Crystal record: Li3PS3O (Cm)

Li3PS3O was modelled from Ag3PO4 (I-42m) by replacing Ag by Li, then replacing 75% of the O by S in an ordered pattern.

How was it computed?
We optimised the atoms and lattice with plane-wave PBEsol in VASP, keeping the symmetry. We then ran the hybrid HSE06 (VASP) on the result. For comparison we relaxed it with the machine-learned potential MACE-MPA-0 and r2SCAN (VASP).

Computing times, on virtual CPUs of a shared Intel Xeon server
Method | k-points | One run
PBEsol (VASP) | 7×7×7 | 3.3 min on 1 CPU
r2SCAN (VASP) | 7×7×7 | 5.4 min on 2 CPUs
TASK (VASP) | 7×7×7 | 7.3 min on 1 CPU
HSE06 (VASP) | 4×4×4 | 3.1 min on 16 CPUs
MACE-MPA-0 | n/a | under 1 s on 1 CPU
One run is the wall time to compute the 8-atom cell from scratch, at fixed geometry with those k-points, plus any analysis of its bands, orbitals and charges, which differs between methods. Semilocal runs correct the energies, forces and stresses of HSE06 (VASP) for a coarse k-mesh, and a single run's time leaves them out.

An atom moved by 0.8 Å as the cell relaxed, so its bonds may not be those that it was built with. The formation energy's elemental references include orthorhombic P and the S8 molecule. The HSE06 k-mesh is coarse, which can put its gap about 0.05 eV off.

What does the calculation predict?
Property | PBEsol | HSE06 | MACE-MPA-0 | r2SCAN
Band gap (eV) | 2.96 | 4.17 | n/a | 3.52
Formation energy (eV/atom) | −1.301 | n/a | −1.287 | −1.442
Volume per atom (Å³) | 16.72 | n/a | 17.47 | 16.95
Mean static permittivity | 8.1 | n/a | n/a | n/a
Bulk modulus (GPa) | 35 | n/a | 37 | n/a
Harmonic-mean electron mass (m_e) | 0.752 | 0.706 | n/a | 0.768

In PBEsol the gap is indirect; the valence edge is mainly S p; the conduction edge is mainly S p and P s. TASK in the program VASP disagrees on the harmonic-mean electron mass, giving 1.030 m_e.

What is known of its stability?
At 0 K, PBEsol finds no imaginary vibration at the zone centre.

Where are the atoms?
The crystal is monoclinic, Cm (No. 8), with a = 7.836 Å, b = 7.860 Å, c = 5.794 Å, β = 131.4°. Its sites are O 2a (0.404, 0, 0.221); S 4b (0.376, 0.214, 0.777), 2a (0.839, 0, 0.328); P 2a (0.493, 0, 0.045); Li 2a (0.064, 0, 0.934), 4b (0.474, 0.208, 0.459). P has 1 O at 1.58 and 3 S at 2.03 to 2.05 Å.